Relaxed structures: Ti4C5

In Ti4C5, every Ti atom was replaced by Cr, Mn, Zr or Sn. Each began in the structure of Ti4C5, and the atoms and the lattice relaxed within its symmetry.

Cr4C5 (I4/m), relaxed in PBEsol:
{"group": "I4/m", "cell": {"a": 6.228, "c": 3.972}, "sites": [["C", "2a", 0, 0, 0], ["C", "8h", 0.0952, 0.2908, 0.5], ["Cr", "8h", 0.1058, 0.2947, 0]]}

Cr4C5 (I4/m), relaxed in HSE06:
{"group": "I4/m", "cell": {"a": 6.184, "c": 3.971}, "sites": [["C", "2a", 0, 0, 0], ["C", "8h", 0.0957, 0.2857, 0.5], ["Cr", "8h", 0.1048, 0.2963, 0]]}

Mn4C5 (I4/m), spin-polarized, relaxed in PBEsol:
{"group": "I4/m", "cell": {"a": 6.166, "c": 3.918}, "sites": [["C", "2a", 0, 0, 0], ["C", "8h", 0.0936, 0.2917, 0.5], ["Mn", "8h", 0.11, 0.2903, 0]]}

Mn4C5 (I4/m), spin-polarized, relaxed in HSE06:
{"group": "I4/m", "cell": {"a": 6.518, "c": 4.029}, "sites": [["C", "2a", 0, 0, 0], ["C", "8h", 0.105, 0.3118, 0.5], ["Mn", "8h", 0.105, 0.2889, 0]]}

Zr4C5 (I4/m), relaxed in PBEsol:
{"group": "I4/m", "cell": {"a": 7.44, "c": 4.565}, "sites": [["C", "2a", 0, 0, 0], ["C", "8h", 0.1151, 0.3201, 0.5], ["Zr", "8h", 0.1043, 0.2955, 0]]}

Zr4C5 (I4/m), relaxed in HSE06:
{"group": "I4/m", "cell": {"a": 7.508, "c": 4.558}, "sites": [["C", "2a", 0, 0, 0], ["C", "8h", 0.1165, 0.3205, 0.5], ["Zr", "8h", 0.1044, 0.2957, 0]]}

Sn4C5 (I4/m), relaxed in PBEsol:
{"group": "I4/m", "cell": {"a": 7.402, "c": 4.698}, "sites": [["C", "2a", 0, 0, 0], ["C", "8h", 0.1091, 0.3185, 0.5], ["Sn", "8h", 0.1062, 0.2952, 0]]}

Sn4C5 (I4/m), relaxed in HSE06:
{"group": "I4/m", "cell": {"a": 7.386, "c": 4.705}, "sites": [["C", "2a", 0, 0, 0], ["C", "8h", 0.1096, 0.3186, 0.5], ["Sn", "8h", 0.108, 0.2977, 0]]}

Zr4C5 (I4/m), held on the lattice of Ti4C5, relaxed in r2SCAN:
{"group": "I4/m", "cell": {"a": 6.912, "c": 4.217}, "sites": [["C", "2a", 0, 0, 0], ["C", "8h", 0.1059, 0.3062, 0.5], ["Zr", "8h", 0.1008, 0.2949, 0]]}

Zr4C5 (I4/m), held on the lattice of Ti4C5, relaxed in PBEsol:
{"group": "I4/m", "cell": {"a": 6.827, "c": 4.202}, "sites": [["C", "2a", 0, 0, 0], ["C", "8h", 0.1035, 0.3012, 0.5], ["Zr", "8h", 0.0999, 0.2957, 0]]}

Zr4C5 (I4/m), held on the lattice of Ti4C5, relaxed in HSE06:
{"group": "I4/m", "cell": {"a": 6.884, "c": 4.186}, "sites": [["C", "2a", 0, 0, 0], ["C", "8h", 0.1058, 0.3046, 0.5], ["Zr", "8h", 0.1003, 0.2952, 0]]}
